Computed properties of TiMnCoGe (F-43m)

The starting structure is a calculated one from the Open Quantum Materials Database.

Method
Structure relaxed by PBEsol in the program GPAW. Also run on that structure: the hybrid HSE06 (VASP) and r2SCAN (VASP). Relaxed separately: the machine-learned potential SevenNet-0.

Computing times, on virtual CPUs of a shared Intel Xeon server
Method | k-points | One run
PBEsol (GPAW) | 8×8×8 | 21 s on 2 CPUs
r2SCAN (VASP) | 8×8×8 | not given
HSE06 (VASP) | 5×5×5 | not given
HSE03 (VASP) | 5×5×5 | not given
SevenNet-0 | n/a | under 1 s on 1 CPU
PBEsol+DMFT (w2dynamics) | 10×10×10 | not given
One run is the wall time to compute the 4-atom cell from scratch, at fixed geometry with those k-points, plus any analysis of its bands, orbitals and charges, which differs between methods. DMFT's k-points and times are for primitive cells, which can have fewer atoms, and one run covers its bands and all the iterations of its loop.

The properties listed below are for a state with no moment on Co or Mn. The formation energy's elemental references include antiferromagnetic fcc Mn.

Structure
Cubic, F-43m (No. 216), with a = 5.755 Å
Ti 4a (0, 0, 0)
Mn 4c (1/4, 1/4, 1/4)
Co 4d (1/4, 1/4, 3/4)
Ge 4b (0, 0, 1/2)

Properties
Property | Method and value
Band gap (eV) | PBEsol gives 0.08, HSE06 gives 1.22, r2SCAN gives 0.33
Formation energy (eV/atom) | PBEsol gives −0.500, SevenNet-0 gives −0.442
Volume per atom (Å³) | PBEsol gives 11.91, SevenNet-0 gives 12.60
Bulk modulus (GPa) | SevenNet-0 gives 163
Harmonic-mean electron mass (m_e) | r2SCAN gives 2.248
Harmonic-mean hole mass (m_e) | r2SCAN gives 0.41
Shear modulus (GPa) | SevenNet-0 gives 36
Debye temperature from elasticity (K) | SevenNet-0 gives 311
Highest TO phonon at Γ (cm⁻¹) | SevenNet-0 gives 210

The PBEsol gap is so narrow that the bands may be crossed or inverted. Dynamical mean-field theory (PBEsol+DMFT in w2dynamics; U = 7.3 eV and J = 0.88 eV on Co d; U = 6 eV and J = 0.76 eV on Mn d; U = 3.7 eV and J = 0.57 eV on Ti d) describes the paramagnet at 600 K. Such results depend on U and J. The paramagnet is a semimetal, or has a gap too narrow to survive at this temperature. It has no large unscreened d moment.

Stability
At 0 K, PBEsol in the program VASP finds no imaginary vibration at the zone centre.